Relaxed structures: SnSSe

Biaxial strain was applied to a sheet of SnSSe in its plane. Positive strain is tensile. Only the atoms relaxed in the strained cells.

A sheet of SnSSe, +1.5% biaxial strain in its plane, relaxed in PBE (VASP):
3
Lattice="3.8413 0 0 -1.9207 3.3267 0 0 0 16.0738" pbc="T T F"
S 0 0 6.521
Sn 1.921 1.109 7.96
Se 0 2.218 9.557

A sheet of SnSSe, +3% biaxial strain in its plane, relaxed in PBE (VASP):
3
Lattice="3.8981 0 0 -1.949 3.3758 0 0 0 16.0738" pbc="T T F"
S 0 0 6.54
Sn 1.949 1.125 7.96
Se 0 2.251 9.537

A sheet of SnSSe, +6% biaxial strain in its plane, relaxed in PBE (VASP):
3
Lattice="4.0116 0 0 -2.0058 3.4742 0 0 0 16.0738" pbc="T T F"
S 0 0 6.581
Sn 2.006 1.158 7.96
Se 0 2.316 9.496
